Relaxed structures: WMo

In WMo, every W atom was replaced by Ti or Ta. Each began in the structure of WMo, and the atoms and the lattice relaxed within its symmetry.

WMo (Fd-3m), relaxed in r2SCAN (our DFT code):
{"group": "Fd-3m", "origin": 2, "cell": {"a": 6.319}, "sites": [["Mo", "8b", 0.125, 0.125, 0.625], ["W", "8a", 0.125, 0.125, 0.125]]}

WMo (Fd-3m), relaxed in PBEsol (our DFT code):
{"group": "Fd-3m", "origin": 2, "cell": {"a": 6.284}, "sites": [["Mo", "8b", 0.125, 0.125, 0.625], ["W", "8a", 0.125, 0.125, 0.125]]}

WMo (Fd-3m), relaxed in LDA (VASP):
{"group": "Fd-3m", "origin": 2, "cell": {"a": 6.25}, "sites": [["Mo", "8b", 0.125, 0.125, 0.625], ["W", "8a", 0.125, 0.125, 0.125]]}

WMo (Fd-3m), relaxed in OFR2 (VASP):
{"group": "Fd-3m", "origin": 2, "cell": {"a": 6.298}, "sites": [["Mo", "8b", 0.125, 0.125, 0.625], ["W", "8a", 0.125, 0.125, 0.125]]}

WMo (Fd-3m), relaxed in r2SCAN+SOC (our DFT code):
{"group": "Fd-3m", "origin": 2, "cell": {"a": 6.32}, "sites": [["Mo", "8b", 0.125, 0.125, 0.625], ["W", "8a", 0.125, 0.125, 0.125]]}

WMo (Fd-3m), relaxed in HSE06 (our DFT code):
{"group": "Fd-3m", "origin": 2, "cell": {"a": 6.3}, "sites": [["Mo", "8b", 0.125, 0.125, 0.625], ["W", "8a", 0.125, 0.125, 0.125]]}

WMo (Fd-3m), relaxed in rev-vdW-DF2 (CP2K):
{"group": "Fd-3m", "origin": 2, "cell": {"a": 6.331}, "sites": [["Mo", "8b", 0.125, 0.125, 0.625], ["W", "8a", 0.125, 0.125, 0.125]]}

TiMo (Fd-3m), relaxed in r2SCAN (our DFT code):
{"group": "Fd-3m", "origin": 2, "cell": {"a": 6.334}, "sites": [["Mo", "8b", 0.125, 0.125, 0.625], ["Ti", "8a", 0.125, 0.125, 0.125]]}

TiMo (Fd-3m), relaxed in PBEsol (our DFT code):
{"group": "Fd-3m", "origin": 2, "cell": {"a": 6.277}, "sites": [["Mo", "8b", 0.125, 0.125, 0.625], ["Ti", "8a", 0.125, 0.125, 0.125]]}

TiMo (Fd-3m), relaxed in OFR2 (VASP):
{"group": "Fd-3m", "origin": 2, "cell": {"a": 6.304}, "sites": [["Mo", "8b", 0.125, 0.125, 0.625], ["Ti", "8a", 0.125, 0.125, 0.125]]}

TiMo (Fd-3m), relaxed in r2SCAN+SOC (our DFT code):
{"group": "Fd-3m", "origin": 2, "cell": {"a": 6.334}, "sites": [["Mo", "8b", 0.125, 0.125, 0.625], ["Ti", "8a", 0.125, 0.125, 0.125]]}

TiMo (Fd-3m), relaxed in HSE06 (our DFT code):
{"group": "Fd-3m", "origin": 2, "cell": {"a": 6.317}, "sites": [["Mo", "8b", 0.125, 0.125, 0.625], ["Ti", "8a", 0.125, 0.125, 0.125]]}

TiMo (Fd-3m), relaxed in rev-vdW-DF2 (CP2K):
{"group": "Fd-3m", "origin": 2, "cell": {"a": 6.326}, "sites": [["Mo", "8b", 0.125, 0.125, 0.625], ["Ti", "8a", 0.125, 0.125, 0.125]]}

TaMo (Fd-3m), relaxed in r2SCAN (our DFT code):
{"group": "Fd-3m", "origin": 2, "cell": {"a": 6.435}, "sites": [["Mo", "8b", 0.125, 0.125, 0.625], ["Ta", "8a", 0.125, 0.125, 0.125]]}

TaMo (Fd-3m), relaxed in PBEsol (our DFT code):
{"group": "Fd-3m", "origin": 2, "cell": {"a": 6.393}, "sites": [["Mo", "8b", 0.125, 0.125, 0.625], ["Ta", "8a", 0.125, 0.125, 0.125]]}

TaMo (Fd-3m), relaxed in LDA (VASP):
{"group": "Fd-3m", "origin": 2, "cell": {"a": 6.356}, "sites": [["Mo", "8b", 0.125, 0.125, 0.625], ["Ta", "8a", 0.125, 0.125, 0.125]]}

TaMo (Fd-3m), relaxed in OFR2 (VASP):
{"group": "Fd-3m", "origin": 2, "cell": {"a": 6.409}, "sites": [["Mo", "8b", 0.125, 0.125, 0.625], ["Ta", "8a", 0.125, 0.125, 0.125]]}

TaMo (Fd-3m), relaxed in r2SCAN+SOC (our DFT code):
{"group": "Fd-3m", "origin": 2, "cell": {"a": 6.433}, "sites": [["Mo", "8b", 0.125, 0.125, 0.625], ["Ta", "8a", 0.125, 0.125, 0.125]]}

TaMo (Fd-3m), relaxed in HSE06 (our DFT code):
{"group": "Fd-3m", "origin": 2, "cell": {"a": 6.417}, "sites": [["Mo", "8b", 0.125, 0.125, 0.625], ["Ta", "8a", 0.125, 0.125, 0.125]]}

TaMo (Fd-3m), relaxed in rev-vdW-DF2 (CP2K):
{"group": "Fd-3m", "origin": 2, "cell": {"a": 6.443}, "sites": [["Mo", "8b", 0.125, 0.125, 0.625], ["Ta", "8a", 0.125, 0.125, 0.125]]}

TaMo (Fd-3m), held on the lattice of WMo, relaxed in r2SCAN (our DFT code):
{"group": "Fd-3m", "origin": 2, "cell": {"a": 6.319}, "sites": [["Mo", "8b", 0.125, 0.125, 0.625], ["Ta", "8a", 0.125, 0.125, 0.125]]}

TaMo (Fd-3m), held on the lattice of WMo, relaxed in PBEsol (our DFT code):
{"group": "Fd-3m", "origin": 2, "cell": {"a": 6.284}, "sites": [["Mo", "8b", 0.125, 0.125, 0.625], ["Ta", "8a", 0.125, 0.125, 0.125]]}

TaMo (Fd-3m), held on the lattice of WMo, relaxed in OFR2 (VASP):
{"group": "Fd-3m", "origin": 2, "cell": {"a": 6.298}, "sites": [["Mo", "8b", 0.125, 0.125, 0.625], ["Ta", "8a", 0.125, 0.125, 0.125]]}

TaMo (Fd-3m), held on the lattice of WMo, relaxed in r2SCAN+SOC (our DFT code):
{"group": "Fd-3m", "origin": 2, "cell": {"a": 6.32}, "sites": [["Mo", "8b", 0.125, 0.125, 0.625], ["Ta", "8a", 0.125, 0.125, 0.125]]}

TaMo (Fd-3m), held on the lattice of WMo, relaxed in HSE06 (our DFT code):
{"group": "Fd-3m", "origin": 2, "cell": {"a": 6.3}, "sites": [["Mo", "8b", 0.125, 0.125, 0.625], ["Ta", "8a", 0.125, 0.125, 0.125]]}

TaMo (Fd-3m), held on the lattice of WMo, relaxed in rev-vdW-DF2 (CP2K):
{"group": "Fd-3m", "origin": 2, "cell": {"a": 6.331}, "sites": [["Mo", "8b", 0.125, 0.125, 0.625], ["Ta", "8a", 0.125, 0.125, 0.125]]}
